Relaxed structures: Cu3Pb

The crystal structure of Cu3Pb was changed from Pmmn to R-3m or I4/mmm. The composition was held, and the atoms and the lattice relaxed within each structure's symmetry.

Cu3Pb (Pmmn), relaxed in r2SCAN (VASP):
{"group": "Pmmn", "origin": 2, "cell": {"a": 4.21, "b": 5.49, "c": 5.379}, "sites": [["Cu", "2a", 0.25, 0.25, 0.2586], ["Cu", "4e", 0.25, 0.5123, 0.6348], ["Pb", "2b", 0.25, 0.75, 0.1277]]}

Cu3Pb (Pmmn), relaxed in PBEsol (VASP):
{"group": "Pmmn", "origin": 2, "cell": {"a": 4.185, "b": 5.439, "c": 5.349}, "sites": [["Cu", "2a", 0.25, 0.25, 0.2555], ["Cu", "4e", 0.25, 0.5111, 0.6344], ["Pb", "2b", 0.25, 0.75, 0.1249]]}

Cu3Pb (R-3m), relaxed in PBEsol (VASP):
{"group": "R-3m", "cell": {"a": 5.068, "c": 24.556}, "sites": [["Cu", "3a", 0, 0, 0], ["Cu", "6c", 0, 0, 0.1671], ["Cu", "18h", 0.0005, 0.5003, 0.4172], ["Pb", "3b", 0, 0, 0.5], ["Pb", "6c", 0, 0, 0.3616]]}

Cu3Pb (I4/mmm), relaxed in PBEsol (VASP):
{"group": "I4/mmm", "cell": {"a": 3.949, "c": 7.615}, "sites": [["Cu", "2a", 0, 0, 0], ["Cu", "4d", 0, 0.5, 0.25], ["Pb", "2b", 0, 0, 0.5]]}
